Relaxed structures: TiSi2C3

Hydrostatic pressure was applied to TiSi2C3. The atoms and the lattice relaxed at each pressure.

TiSi2C3 (P3m1), relaxed in r2SCAN (VASP):
{"group": "P3m1", "cell": {"a": 3.147, "c": 7.868}, "sites": [["C", "1a", 0, 0, 0.0173], ["C", "1b", "1/3", "2/3", 0.6505], ["C", "1c", "2/3", "1/3", 0.3341], ["Si", "1a", 0, 0, 0.2562], ["Si", "1c", "2/3", "1/3", 0.5768], ["Ti", "1b", "1/3", "2/3", 0.9151]]}

TiSi2C3 (P3m1), relaxed in MS0 (VASP):
{"group": "P3m1", "cell": {"a": 3.151, "c": 7.883}, "sites": [["C", "1a", 0, 0, 0.0179], ["C", "1b", "1/3", "2/3", 0.6501], ["C", "1c", "2/3", "1/3", 0.3341], ["Si", "1a", 0, 0, 0.2563], ["Si", "1c", "2/3", "1/3", 0.5764], ["Ti", "1b", "1/3", "2/3", 0.9151]]}

TiSi2C3 (P3m1), at 5 GPa, relaxed in r2SCAN (VASP):
{"group": "P3m1", "cell": {"a": 3.121, "c": 7.808}, "sites": [["C", "1a", 0, 0, 0.0175], ["C", "1b", "1/3", "2/3", 0.6503], ["C", "1c", "2/3", "1/3", 0.3342], ["Si", "1a", 0, 0, 0.2564], ["Si", "1c", "2/3", "1/3", 0.5769], ["Ti", "1b", "1/3", "2/3", 0.9147]]}

TiSi2C3 (P3m1), at 5 GPa, relaxed in PBEsol (Quantum ESPRESSO):
{"group": "P3m1", "cell": {"a": 3.112, "c": 7.788}, "sites": [["C", "1a", 0, 0, 0.0166], ["C", "1b", "1/3", "2/3", 0.651], ["C", "1c", "2/3", "1/3", 0.3343], ["Si", "1a", 0, 0, 0.2563], ["Si", "1c", "2/3", "1/3", 0.5776], ["Ti", "1b", "1/3", "2/3", 0.9142]]}

TiSi2C3 (P3m1), at 5 GPa, relaxed in MS0 (VASP):
{"group": "P3m1", "cell": {"a": 3.126, "c": 7.821}, "sites": [["C", "1a", 0, 0, 0.018], ["C", "1b", "1/3", "2/3", 0.65], ["C", "1c", "2/3", "1/3", 0.3341], ["Si", "1a", 0, 0, 0.2565], ["Si", "1c", "2/3", "1/3", 0.5765], ["Ti", "1b", "1/3", "2/3", 0.9148]]}

TiSi2C3 (P3m1), at 10 GPa, relaxed in r2SCAN (VASP):
{"group": "P3m1", "cell": {"a": 3.098, "c": 7.754}, "sites": [["C", "1a", 0, 0, 0.0176], ["C", "1b", "1/3", "2/3", 0.6502], ["C", "1c", "2/3", "1/3", 0.3343], ["Si", "1a", 0, 0, 0.2566], ["Si", "1c", "2/3", "1/3", 0.577], ["Ti", "1b", "1/3", "2/3", 0.9143]]}

TiSi2C3 (P3m1), at 10 GPa, relaxed in PBEsol (Quantum ESPRESSO):
{"group": "P3m1", "cell": {"a": 3.089, "c": 7.732}, "sites": [["C", "1a", 0, 0, 0.0167], ["C", "1b", "1/3", "2/3", 0.6509], ["C", "1c", "2/3", "1/3", 0.3344], ["Si", "1a", 0, 0, 0.2565], ["Si", "1c", "2/3", "1/3", 0.5777], ["Ti", "1b", "1/3", "2/3", 0.9138]]}

TiSi2C3 (P3m1), at 10 GPa, relaxed in MS0 (VASP):
{"group": "P3m1", "cell": {"a": 3.103, "c": 7.765}, "sites": [["C", "1a", 0, 0, 0.0181], ["C", "1b", "1/3", "2/3", 0.65], ["C", "1c", "2/3", "1/3", 0.3341], ["Si", "1a", 0, 0, 0.2566], ["Si", "1c", "2/3", "1/3", 0.5767], ["Ti", "1b", "1/3", "2/3", 0.9146]]}

TiSi2C3 (P3m1), at 15 GPa, relaxed in r2SCAN (VASP):
{"group": "P3m1", "cell": {"a": 3.077, "c": 7.704}, "sites": [["C", "1a", 0, 0, 0.0178], ["C", "1b", "1/3", "2/3", 0.6501], ["C", "1c", "2/3", "1/3", 0.3343], ["Si", "1a", 0, 0, 0.2567], ["Si", "1c", "2/3", "1/3", 0.5771], ["Ti", "1b", "1/3", "2/3", 0.914]]}

TiSi2C3 (P3m1), at 15 GPa, relaxed in PBEsol (Quantum ESPRESSO):
{"group": "P3m1", "cell": {"a": 3.068, "c": 7.682}, "sites": [["C", "1a", 0, 0, 0.0168], ["C", "1b", "1/3", "2/3", 0.6508], ["C", "1c", "2/3", "1/3", 0.3344], ["Si", "1a", 0, 0, 0.2566], ["Si", "1c", "2/3", "1/3", 0.5778], ["Ti", "1b", "1/3", "2/3", 0.9135]]}

TiSi2C3 (P3m1), at 15 GPa, relaxed in MS0 (VASP):
{"group": "P3m1", "cell": {"a": 3.081, "c": 7.714}, "sites": [["C", "1a", 0, 0, 0.0182], ["C", "1b", "1/3", "2/3", 0.6499], ["C", "1c", "2/3", "1/3", 0.3342], ["Si", "1a", 0, 0, 0.2567], ["Si", "1c", "2/3", "1/3", 0.5768], ["Ti", "1b", "1/3", "2/3", 0.9142]]}
